Relaxed structures: Gd2BiO2

The amount of F in Gd2BiO2 was varied, by putting it in place of one O atom in cells of 25 and 10 atoms. In each cell the atoms and the lattice relaxed.

F substituting for O in Gd2BiO2 (I4/mmm), 10% F, spin-polarized, relaxed in PBEsol:
{"group": "I-4", "cell": {"a": 8.678, "c": 13.273}, "sites": [["Bi", "2a", 0, 0, 0], ["Bi", "8g", 0.0941, 0.3017, 0.4995], ["F", "2c", 0, 0.5, 0.25], ["Gd", "4e", 0, 0, 0.3349], ["Gd", "8g", 0.1034, 0.3011, 0.8356], ["Gd", "8g", 0.1046, 0.2895, 0.1596], ["O", "2d", 0, 0.5, 0.75], ["O", "8g", 0.0969, 0.8008, 0.7519], ["O", "8g", 0.0987, 0.7935, 0.2501]]}

F substituting for O in Gd2BiO2 (I4/mmm), 10% F, spin-polarized, relaxed in r2SCAN:
{"group": "I-4", "cell": {"a": 8.763, "c": 13.402}, "sites": [["Bi", "2a", 0, 0, 0], ["Bi", "8g", 0.0895, 0.3035, 0.4994], ["F", "2c", 0, 0.5, 0.25], ["Gd", "4e", 0, 0, 0.3344], ["Gd", "8g", 0.1032, 0.301, 0.8353], ["Gd", "8g", 0.1043, 0.2888, 0.1599], ["O", "2d", 0, 0.5, 0.75], ["O", "8g", 0.0969, 0.8009, 0.7518], ["O", "8g", 0.0988, 0.7932, 0.2502]]}

F substituting for O in Gd2BiO2 (I4/mmm), 25% F, spin-polarized, relaxed in PBEsol:
10
Lattice="-3.9041 3.9041 0 -3.9049 -3.9049 0 1.9524 1.9524 6.4912" pbc="T T T"
Bi -3.923 0.018 0
Bi -3.886 3.886 0
Gd -2.037 -1.952 2.052
Gd -1.868 1.952 2.052
O -1.952 0 3.246
F -3.904 1.952 3.246
O 0 1.952 3.246
O -1.952 3.904 3.246
Gd -3.904 -0.085 4.439
Gd 0 0.085 4.439

F substituting for O in Gd2BiO2 (I4/mmm), 25% F, spin-polarized, relaxed in r2SCAN:
10
Lattice="-3.9416 3.9416 0 -3.9423 -3.9423 0 1.9711 1.9711 6.531" pbc="T T T"
Bi -3.959 0.017 0
Bi -3.924 3.924 0
Gd -2.059 -1.971 2.063
Gd -1.883 1.971 2.063
O -1.971 0 3.265
F -3.942 1.971 3.265
O 0 1.971 3.265
O -1.971 3.942 3.265
Gd -3.942 -0.088 4.468
Gd 0 0.087 4.468
